Computed properties of W4SiC3 (Fmm2)

W4SiC3 was modelled from WC (P-6m2) by replacing 25% of the C by Si in an ordered pattern.

How was it computed?
Structure relaxed by r2SCAN in our DFT code. Also run on that structure: RPA@r2SCAN (VASP). Relaxed separately: PBEsol (our DFT code).

Computing times, on virtual CPUs of a shared AMD EPYC server
Method | k-points | One run
r2SCAN (our DFT code) | 10×10×10 | 2.2 min on 1 CPU
PBEsol (our DFT code) | 10×10×10 | 95 s on 1 CPU
OFR2 (VASP) | 10×10×10 | not given
RPA@r2SCAN (VASP) | n/a | not given
One run is the wall time to compute the 8-atom cell from scratch, at fixed geometry with those k-points, plus any analysis of its bands, orbitals and charges, which differs between methods. The RPA's time for a cell covers about twenty starts of its program, on the primitive cell and several k-meshes, which count as one run.

The formation energy's elemental references include diamond-cubic C. The RPA's numerical error is about 5 meV per atom in a crystal with a clear gap and 15 in one without, or at times three times that, so it doesn't resolve smaller differences. The density of states is a broadened average over interpolated bands, and can be 20% or more from the value at the Fermi level itself.

What does the calculation predict?
Property | Method and value
Formation energy (eV/atom) | r2SCAN gives 0.159, PBEsol gives 0.118, RPA@r2SCAN gives 0.188
Volume per atom (Å³) | r2SCAN gives 11.67, PBEsol gives 11.52
Bulk modulus (GPa) | PBEsol gives 332
Density of states within 0.4 eV of E_F (states/eV per atom) | r2SCAN gives 0.23, PBEsol gives 0.25
Shear modulus (GPa) | PBEsol gives 181

It has no band gap in r2SCAN, and the states at the Fermi level are mainly W d.

What is known of its stability?
At 0 K, r2SCAN finds no imaginary vibration at the zone centre. In r2SCAN it is unstable against its elements. In RPA@r2SCAN (VASP), at the r2SCAN geometry, this crystal's energy of mixing from WC and WSi in the P-6m2 structure is 363.3 meV/atom. Between two structures, the frozen 4f shell of W can add up to 5 meV per atom for each 1% by which their volumes differ.

Where are the atoms?
The crystal is orthorhombic (Fmm2). Its primitive cell in extended XYZ format, in Å:
8
Lattice="-2.9929 0 -2.9576 2.9929 0 -2.9576 0 -5.274 2.9576" pbc="T T T"
Si 0 -3.598 -1.479
C -1.535 -0.878 -1.479
C 1.535 -0.878 -1.479
C 0 -3.462 1.479
W 0 -0.082 -0.072
W -1.496 -2.542 -2.958
W 1.496 -2.542 -2.958
W 0 -0.082 -2.885